Relaxed structures: Si2GeN4

In Si2GeN4, one N atom in 16 (site 3 of 4) was replaced by C, O or Se. All runs used one cell of 28 atoms, in which the atoms and the lattice relaxed.

C substituting for N (site 3 of 4) in Si2GeN4 (P21/m), 1 in 16, spin-polarized, relaxed in PBE (VASP):
28
Lattice="0 0 5.995 7.7895 0.0115 0 -3.8849 6.8335 0" pbc="T T T"
Ge 5.326 1.197 0.749
Si 2.263 1.702 0.749
N -0.971 2.309 0.749
N 3.869 2.348 0.749
Si 4.097 4.07 0.749
N 2.489 4.783 0.749
C -1.44 6.723 0.749
N 5.347 0.124 2.243
N 1.419 2.09 2.255
Si -0.182 2.791 2.254
N 0.065 4.511 2.269
N 4.882 4.516 2.258
Si 1.655 5.217 2.25
Ge -1.417 5.635 2.269
Ge 5.31 1.184 3.747
Si 2.24 1.604 3.747
N -0.984 2.295 3.747
N 3.835 2.309 3.747
Si 4.074 4.04 3.747
N 2.493 4.793 3.747
N -1.475 6.706 3.747
N 1.419 2.09 5.238
Si -0.182 2.791 5.239
N 0.065 4.511 5.225
N 4.882 4.516 5.236
Si 1.655 5.217 5.244
Ge -1.417 5.635 5.225
N 5.347 0.124 5.251

O substituting for N (site 3 of 4) in Si2GeN4 (P21/m), 1 in 16, relaxed in PBE (VASP):
28
Lattice="0 0 5.9492 7.8442 0.0182 0 -3.9063 6.8523 0" pbc="T T T"
O 2.496 0.111 0.744
Ge 5.364 1.206 0.744
Si 2.283 1.789 0.744
N -0.976 2.306 0.744
N 3.903 2.366 0.744
Si 4.122 4.086 0.744
N 2.503 4.78 0.744
N 5.377 0.12 2.223
N 1.433 2.092 2.242
Si -0.176 2.787 2.241
N 4.898 4.533 2.243
Si 1.669 5.232 2.235
Ge -1.421 5.615 2.204
N 0.086 4.507 2.261
Ge 5.345 1.186 3.718
Si 2.269 1.586 3.718
N -0.99 2.284 3.718
N 3.86 2.307 3.718
Si 4.085 4.048 3.718
N 2.512 4.81 3.718
N -1.472 6.696 3.718
N 5.377 0.12 5.214
N 1.433 2.092 5.195
Si -0.176 2.787 5.195
N 0.086 4.507 5.175
N 4.898 4.533 5.194
Si 1.669 5.232 5.202
Ge -1.421 5.615 5.233

Se substituting for N (site 3 of 4) in Si2GeN4 (P21/m), 1 in 16, spin-polarized, relaxed in PBE (VASP):
28
Lattice="0 0 5.9617 7.7031 -0.034 0 -3.8859 7.0392 0" pbc="T T T"
Se 0.889 0.036 0.745
Ge 5.34 1.146 0.745
Si 2.137 1.95 0.745
N 3.828 2.251 0.745
N -0.957 2.446 0.745
Si 4.122 4.002 0.745
N 2.53 4.822 0.745
N 5.39 0.055 2.226
Si 1.709 5.331 2.246
Ge -1.433 5.788 2.193
N 1.452 2.363 2.304
Si -0.2 2.968 2.265
N 4.937 4.387 2.252
N 0.092 4.68 2.281
Ge 5.309 1.134 3.726
Si 2.224 1.654 3.726
N 3.839 2.261 3.726
N -0.954 2.366 3.726
Si 4.096 3.997 3.726
N 2.578 4.916 3.726
N -1.547 6.91 3.726
N 1.452 2.363 5.149
N 5.39 0.055 5.226
Si -0.2 2.968 5.187
N 4.937 4.387 5.201
N 0.092 4.68 5.171
Si 1.709 5.331 5.206
Ge -1.433 5.788 5.259
